Relaxed structures: SnF2

Films of SnF2 with (001) faces were cut to different thicknesses. Each has the bulk's composition, and bare surfaces. The in-plane lattice was held at the bulk's, and all atoms relaxed.

The (001) surface of SnF2 (P41212), 12.4 Å film, relaxed in PBEsol (GPAW):
18
Lattice="5.0497 0 0 0 5.0497 0 0 0 24.6122" pbc="T T F"
Sn 0.124 4.828 6.302
F 3.622 1.354 6.695
F 1.786 3.418 6.797
F 1.067 0.883 7.777
F 4.285 3.88 7.917
Sn 2.707 2.314 8.292
Sn 0.059 0.615 11.32
F 1.631 4.062 11.625
F 3.359 1.891 11.898
F 4.215 4.416 12.714
F 0.894 1.537 12.987
Sn 2.466 3.14 13.293
Sn 4.868 4.839 16.32
F 3.289 1.355 16.695
F 1.458 3.408 16.836
F 0.739 0.893 17.815
F 3.952 3.879 17.918
Sn 2.401 2.303 18.31
